In4GaB3Sb8 (P3m1)

In4GaB3Sb8 was built from InBSb2 (P3m1; itself made from InN by substitution) by replacing 25% of the B by Ga in an ordered pattern.

r2SCAN: meta-GGA DFT (VASP), gave the structure
PBEsol: plane-wave DFT (VASP), relaxed for itself
PET-OMAD-S: machine-learned potential, relaxed for itself

Computing times, on virtual CPUs of a shared AMD EPYC server
Method | k-points | One run
r2SCAN (VASP) | 5×5×5 | 4.3 min on 8 CPUs
PBEsol (VASP) | 5×5×5 | 3.1 min on 6 CPUs
r2SCAN+rVV10 (VASP) | 5×5×5 | 11 min on 4 CPUs
r2SCAN-L (VASP) | 5×5×5 | 21 min on 16 CPUs
MS-B86bl (VASP) | 5×5×5 | 2.8 min on 12 CPUs
HSE06 (VASP) | 3×3×3 | 26 min on 16 CPUs
PET-OMAD-S | n/a | under 1 s on 1 CPU
One run is the wall time to compute the 16-atom cell from scratch, at fixed geometry with those k-points, plus any analysis of its bands, orbitals and charges, which differs between methods.

The crystal is trigonal (P3m1). Its primitive cell in fractional coordinates:
a, b, c = 7.156, 8.441, 8.441 Å; α, β, γ = 120°, 90°, 90°
Ga 0.0124 0.3333 0.1667
B 0.0029 0.3455 0.6728
B 0.0029 0.8272 0.1545
B 0.0029 0.8272 0.6728
In 0.5124 0.9838 0.9919
In 0.5081 0 0.5
In 0.5124 0.5081 0.9919
In 0.5124 0.5081 0.5162
Sb 0.905 0.9728 0.9864
Sb 0.9058 0 0.5
Sb 0.905 0.5136 0.9864
Sb 0.905 0.5136 0.5272
Sb 0.381 0.3333 0.1667
Sb 0.324 0.3309 0.6655
Sb 0.324 0.8345 0.1691
Sb 0.324 0.8345 0.6655

In has 4 Sb at 2.72 to 2.85 Å; Ga has 4 Sb at 2.64 to 2.75 Å; B has 4 Sb at 2.30 to 2.62 Å.

At 0 K, PET-OMAD-S finds a vibration that is very soft or unstable. In r2SCAN it is unstable against its elements.

Property | Method and value
Formation energy (eV/atom) | r2SCAN gives 0.229, PBEsol gives 0.323, PET-OMAD-S gives 0.299
Volume per atom (Å³) | r2SCAN gives 27.59, PBEsol gives 26.94, PET-OMAD-S gives 26.76

It has no band gap in r2SCAN.